Relaxed structures: Zr2TiSn2Se10

One point defect at a time was put into Zr2TiSn2Se10: Sn-on-Zr antisite (site 1 of 2); Ti-on-Zr antisite (site 2 of 2); Sn vacancy (site 2 of 2). The perfect cell has 45 atoms. Its lattice was held, and the atoms relaxed.

A neutral Sn-on-Zr antisite (site 1 of 2) in Zr2TiSn2Se10 (P3m1), 45-atom cell, relaxed in r2SCAN+D3(BJ):
{"group": "P31m", "cell": {"a": 6.514, "c": 30.804}, "sites": [["Se", "3c", 0, 0.3331, 0.6496], ["Se", "3c", 0, 0.3331, 0.2467], ["Se", "3c", 0, 0.3333, 0.0561], ["Se", "3c", 0, 0.3333, 0.8521], ["Se", "3c", 0, 0.3358, 0.4484], ["Se", "3c", 0, 0.664, 0.3448], ["Se", "3c", 0, 0.6662, 0.1541], ["Se", "3c", 0, 0.6663, 0.5472], ["Se", "3c", 0, 0.6666, 0.9526], ["Se", "3c", 0, 0.6667, 0.7486], ["Sn", "1a", 0, 0, 0.0043], ["Sn", "1a", 0, 0, 0.3966], ["Sn", "1a", 0, 0, 0.8003], ["Sn", "2b", "1/3", "2/3", 0.0044], ["Sn", "2b", "1/3", "2/3", 0.8003], ["Ti", "1a", 0, 0, 0.1987], ["Ti", "2b", "1/3", "2/3", 0.2013], ["Zr", "1a", 0, 0, 0.5983], ["Zr", "2b", "1/3", "2/3", 0.3966], ["Zr", "2b", "1/3", "2/3", 0.5984]]}

A neutral Sn-on-Zr antisite (site 1 of 2) in Zr2TiSn2Se10 (P3m1), 45-atom cell, relaxed in rVV10:
{"group": "P31m", "cell": {"a": 6.624, "c": 30.61}, "sites": [["Se", "3c", 0, 0.3329, 0.2472], ["Se", "3c", 0, 0.3331, 0.6509], ["Se", "3c", 0, 0.3333, 0.0576], ["Se", "3c", 0, 0.3334, 0.8547], ["Se", "3c", 0, 0.3392, 0.4495], ["Se", "3c", 0, 0.6584, 0.3431], ["Se", "3c", 0, 0.6654, 0.1528], ["Se", "3c", 0, 0.6662, 0.5465], ["Se", "3c", 0, 0.6666, 0.9503], ["Se", "3c", 0, 0.6667, 0.7475], ["Sn", "1a", 0, 0, 0.0039], ["Sn", "1a", 0, 0, 0.3955], ["Sn", "1a", 0, 0, 0.8011], ["Sn", "2b", "1/3", "2/3", 0.004], ["Sn", "2b", "1/3", "2/3", 0.801], ["Ti", "1a", 0, 0, 0.195], ["Ti", "2b", "1/3", "2/3", 0.2027], ["Zr", "1a", 0, 0, 0.5985], ["Zr", "2b", "1/3", "2/3", 0.3968], ["Zr", "2b", "1/3", "2/3", 0.5987]]}

A neutral Ti-on-Zr antisite (site 2 of 2) in Zr2TiSn2Se10 (P3m1), 45-atom cell, relaxed in r2SCAN+D3(BJ):
{"group": "P31m", "cell": {"a": 6.514, "c": 30.804}, "sites": [["Se", "3c", 0, 0.3209, 0.6468], ["Se", "3c", 0, 0.3329, 0.8508], ["Se", "3c", 0, 0.3333, 0.0563], ["Se", "3c", 0, 0.3333, 0.2481], ["Se", "3c", 0, 0.3335, 0.4487], ["Se", "3c", 0, 0.6661, 0.7472], ["Se", "3c", 0, 0.6666, 0.9528], ["Se", "3c", 0, 0.6667, 0.1554], ["Se", "3c", 0, 0.6668, 0.3462], ["Se", "3c", 0, 0.6791, 0.5477], ["Sn", "1a", 0, 0, 0.0045], ["Sn", "1a", 0, 0, 0.7988], ["Sn", "2b", "1/3", "2/3", 0.0046], ["Sn", "2b", "1/3", "2/3", 0.799], ["Ti", "1a", 0, 0, 0.2018], ["Ti", "1a", 0, 0, 0.5972], ["Ti", "2b", "1/3", "2/3", 0.2018], ["Zr", "1a", 0, 0, 0.3975], ["Zr", "2b", "1/3", "2/3", 0.3975], ["Zr", "2b", "1/3", "2/3", 0.5972]]}

A neutral Ti-on-Zr antisite (site 2 of 2) in Zr2TiSn2Se10 (P3m1), 45-atom cell, relaxed in rVV10:
{"group": "P31m", "cell": {"a": 6.624, "c": 30.61}, "sites": [["Se", "3c", 0, 0.3215, 0.6485], ["Se", "3c", 0, 0.3327, 0.8533], ["Se", "3c", 0, 0.3333, 0.0576], ["Se", "3c", 0, 0.3333, 0.2484], ["Se", "3c", 0, 0.3334, 0.4497], ["Se", "3c", 0, 0.6658, 0.7459], ["Se", "3c", 0, 0.6666, 0.9501], ["Se", "3c", 0, 0.6666, 0.1538], ["Se", "3c", 0, 0.6667, 0.3453], ["Se", "3c", 0, 0.6788, 0.5474], ["Sn", "1a", 0, 0, 0.0038], ["Sn", "1a", 0, 0, 0.7993], ["Sn", "2b", "1/3", "2/3", 0.0038], ["Sn", "2b", "1/3", "2/3", 0.7997], ["Ti", "1a", 0, 0, 0.2011], ["Ti", "1a", 0, 0, 0.5982], ["Ti", "2b", "1/3", "2/3", 0.2013], ["Zr", "1a", 0, 0, 0.3975], ["Zr", "2b", "1/3", "2/3", 0.3975], ["Zr", "2b", "1/3", "2/3", 0.5978]]}

A neutral Sn vacancy (site 2 of 2) in Zr2TiSn2Se10 (P3m1), 45-atom cell, relaxed in r2SCAN+D3(BJ):
44
Lattice="5.6411 -3.2569 0 0 6.5137 0 0 0 30.8035" pbc="T T T"
Sn 0.154 0.002 0.055
Sn 3.926 0 0.058
Sn 2.041 3.247 0.054
Se 2.041 -1.082 1.635
Se 0.164 2.172 1.656
Se 3.92 2.173 1.655
Se 3.933 -2.087 4.726
Se 2.053 1.169 4.727
Se 0.172 4.427 4.726
Ti 0.203 0.039 6.161
Ti 3.963 0.039 6.161
Ti 2.083 3.295 6.158
Se 2.057 -0.996 7.591
Se 0.177 2.261 7.59
Se 3.937 2.261 7.59
Se 3.942 -2.019 10.648
Se 2.062 1.238 10.648
Se 0.182 4.495 10.648
Zr 0.181 0.153 12.225
Zr 3.942 0.153 12.225
Zr 2.062 3.41 12.226
Se 2.062 -0.931 13.809
Se 0.182 2.326 13.809
Se 3.942 2.326 13.809
Se 3.939 -1.937 16.892
Se 2.065 1.317 16.893
Se 0.191 4.577 16.892
Zr 0.178 0.237 18.466
Zr 3.952 0.237 18.467
Zr 2.065 3.484 18.467
Se 2.065 -0.843 20.06
Se 0.18 2.404 20.05
Se 3.95 2.405 20.053
Se 2.037 3.565 22.916
Se 5.615 -2.49 23.55
Se 4.103 0.803 23.583
Sn 2.05 -0.662 23.965
Sn 1.981 2.945 25.405
Se 5.572 -1.784 25.795
Se 4.051 1.505 25.829
Se 1.991 5.237 26.454
Se 2.041 1.092 29.245
Se 3.936 -2.186 29.255
Se 0.144 4.325 29.258

A neutral Sn vacancy (site 2 of 2) in Zr2TiSn2Se10 (P3m1), 45-atom cell, relaxed in rVV10:
44
Lattice="5.7363 -3.3118 0 0 6.6237 0 0 0 30.6097" pbc="T T T"
Sn 0.154 0.007 0.012
Sn 3.995 0.004 0.018
Sn 2.074 3.304 0.021
Se 2.074 -1.094 1.637
Se 0.163 2.21 1.667
Se 3.988 2.214 1.665
Se 3.981 -2.127 4.632
Se 2.07 1.183 4.633
Se 0.159 4.496 4.632
Ti 0.224 -0.018 6.091
Ti 4.047 -0.017 6.092
Ti 2.136 3.294 6.087
Se 2.085 -1.012 7.544
Se 0.173 2.3 7.543
Se 3.997 2.3 7.543
Se 4.015 -2.064 10.56
Se 2.103 1.248 10.56
Se 0.191 4.56 10.56
Zr 0.192 0.143 12.157
Zr 4.016 0.143 12.157
Zr 2.104 3.454 12.158
Se 2.103 -0.957 13.76
Se 0.191 2.354 13.76
Se 4.015 2.354 13.76
Se 4.014 -1.994 16.792
Se 2.111 1.314 16.793
Se 0.206 4.63 16.792
Zr 0.19 0.216 18.384
Zr 4.032 0.216 18.387
Zr 2.111 3.515 18.382
Se 2.11 -0.879 19.999
Se 0.193 2.418 19.99
Se 4.027 2.42 19.994
Se 2.049 3.611 22.797
Se 5.668 -2.44 23.387
Se 4.189 0.923 23.437
Sn 2.077 -0.618 23.745
Sn 1.99 3.06 25.373
Se 5.621 -1.803 25.702
Se 4.125 1.555 25.753
Se 2.018 -1.164 26.329
Se 4.007 -2.223 28.96
Se 2.077 1.128 28.958
Se 0.142 4.396 28.967
